Relaxed structures: TiMo2N3

Shear strain was applied to TiMo2N3 between [0001] and [11-20]. The strain is the decrease of the right angle between them, in hundredths of a radian. Only the atoms relaxed in the strained cells.

TiMo2N3 (P-3m1), +2.25% shear strain between [0001] and [11-20], relaxed in PBE:
{"group": "P-1", "cell": {"a": 2.861, "b": 2.861, "c": 16.829, "alpha": 90.64, "beta": 90.64, "gamma": 120.0}, "sites": [["Mo", "1a", 0, 0, 0], ["Mo", "1b", 0, 0, 0.5], ["Mo", "2i", 0.0012, 0.0012, 0.1692], ["N", "2i", 0.3326, 0.6662, 0.9159], ["N", "2i", 0.3343, 0.668, 0.5854], ["N", "2i", 0.3353, 0.6691, 0.2543], ["Ti", "2i", 0.0005, 0.0006, 0.3345]]}

TiMo2N3 (P-3m1), +4.5% shear strain between [0001] and [11-20], relaxed in PBE:
{"group": "P-1", "cell": {"a": 2.861, "b": 2.861, "c": 16.832, "alpha": 91.29, "beta": 91.29, "gamma": 119.99}, "sites": [["Mo", "1a", 0, 0, 0], ["Mo", "1b", 0, 0, 0.5], ["Mo", "2i", 0.0025, 0.0025, 0.1691], ["N", "2i", 0.3318, 0.6661, 0.9158], ["N", "2i", 0.3348, 0.6696, 0.5854], ["N", "2i", 0.3368, 0.6718, 0.2543], ["Ti", "2i", 0.0011, 0.0012, 0.3345]]}

TiMo2N3 (P-3m1), +6.75% shear strain between [0001] and [11-20], relaxed in PBE:
{"group": "P-1", "cell": {"a": 2.861, "b": 2.861, "c": 16.837, "alpha": 91.93, "beta": 91.93, "gamma": 119.97}, "sites": [["Mo", "1a", 0, 0, 0], ["Mo", "1b", 0, 0, 0.5], ["Mo", "2i", 0.0042, 0.004, 0.1691], ["N", "2i", 0.3306, 0.6663, 0.9158], ["N", "2i", 0.3348, 0.6714, 0.5854], ["N", "2i", 0.3379, 0.675, 0.2544], ["Ti", "2i", 0.0018, 0.0021, 0.3345]]}
